Relaxed structures: LaRhGe3

Biaxial strain was applied to LaRhGe3 in the (110) plane. Positive strain is tensile. Indices refer to the conventional cell of the ordered crystal (I4mm). The atoms and the rest of the lattice relaxed, so that the only stress is the imposed one.

LaRhGe3 (I4mm), -2.4% biaxial strain in the (110) plane, relaxed in r2SCAN:
{"group": "Fmm2", "cell": {"a": 6.126, "b": 6.416, "c": 9.837}, "sites": [["Ge", "4a", 0, 0, 0.003], ["Ge", "8b", 0.25, 0.25, 0.1583], ["La", "4a", 0, 0, 0.4179], ["Rh", "4a", 0, 0, 0.7607]]}

LaRhGe3 (I4mm), -2.4% biaxial strain in the (110) plane, relaxed in PBEsol:
{"group": "Fmm2", "cell": {"a": 6.071, "b": 6.363, "c": 9.779}, "sites": [["Ge", "4a", 0, 0, 0.0032], ["Ge", "8b", 0.25, 0.25, 0.1581], ["La", "4a", 0, 0, 0.4176], ["Rh", "4a", 0, 0, 0.7613]]}

LaRhGe3 (I4mm), -1.2% biaxial strain in the (110) plane, relaxed in r2SCAN:
{"group": "Fmm2", "cell": {"a": 6.201, "b": 6.343, "c": 9.958}, "sites": [["Ge", "4a", 0, 0, 0.0014], ["Ge", "8b", 0.25, 0.25, 0.1583], ["La", "4a", 0, 0, 0.4194], ["Rh", "4a", 0, 0, 0.7608]]}

LaRhGe3 (I4mm), -1.2% biaxial strain in the (110) plane, relaxed in PBEsol:
{"group": "Fmm2", "cell": {"a": 6.146, "b": 6.288, "c": 9.899}, "sites": [["Ge", "4a", 0, 0, 0.0015], ["Ge", "8b", 0.25, 0.25, 0.1581], ["La", "4a", 0, 0, 0.4191], ["Rh", "4a", 0, 0, 0.7614]]}

LaRhGe3 (I4mm), +1.2% biaxial strain in the (110) plane, relaxed in r2SCAN:
{"group": "Fmm2", "cell": {"a": 6.216, "b": 6.351, "c": 10.2}, "sites": [["Ge", "4a", 0, 0, 0.0016], ["Ge", "8b", 0.25, 0.25, 0.3415], ["La", "4a", 0, 0, 0.578], ["Rh", "4a", 0, 0, 0.2393]]}

LaRhGe3 (I4mm), +1.2% biaxial strain in the (110) plane, relaxed in PBEsol:
{"group": "Fmm2", "cell": {"a": 6.16, "b": 6.295, "c": 10.139}, "sites": [["Ge", "4a", 0, 0, 0.0015], ["Ge", "8b", 0.25, 0.25, 0.3417], ["La", "4a", 0, 0, 0.5783], ["Rh", "4a", 0, 0, 0.2386]]}

LaRhGe3 (I4mm), +2.4% biaxial strain in the (110) plane, relaxed in r2SCAN:
{"group": "Fmm2", "cell": {"a": 6.162, "b": 6.427, "c": 10.321}, "sites": [["Ge", "4a", 0, 0, 0.0029], ["Ge", "8b", 0.25, 0.25, 0.3413], ["La", "4a", 0, 0, 0.5767], ["Rh", "4a", 0, 0, 0.2395]]}

LaRhGe3 (I4mm), +2.4% biaxial strain in the (110) plane, relaxed in PBEsol:
{"group": "Fmm2", "cell": {"a": 6.105, "b": 6.37, "c": 10.26}, "sites": [["Ge", "4a", 0, 0, 0.0028], ["Ge", "8b", 0.25, 0.25, 0.3416], ["La", "4a", 0, 0, 0.5771], ["Rh", "4a", 0, 0, 0.2387]]}

LaRhGe3 (I4mm), +2.4% biaxial strain in the (110) plane, other dimensions held, relaxed in r2SCAN:
{"group": "Fmm2", "cell": {"a": 6.276, "b": 6.427, "c": 10.321}, "sites": [["Ge", "4a", 0, 0, 0.0034], ["Ge", "8b", 0.25, 0.25, 0.3409], ["La", "4a", 0, 0, 0.5761], ["Rh", "4a", 0, 0, 0.2405]]}

LaRhGe3 (I4mm), +2.4% biaxial strain in the (110) plane, other dimensions held, relaxed in PBEsol:
{"group": "Fmm2", "cell": {"a": 6.221, "b": 6.37, "c": 10.26}, "sites": [["Ge", "4a", 0, 0, 0.0032], ["Ge", "8b", 0.25, 0.25, 0.3412], ["La", "4a", 0, 0, 0.5765], ["Rh", "4a", 0, 0, 0.2397]]}
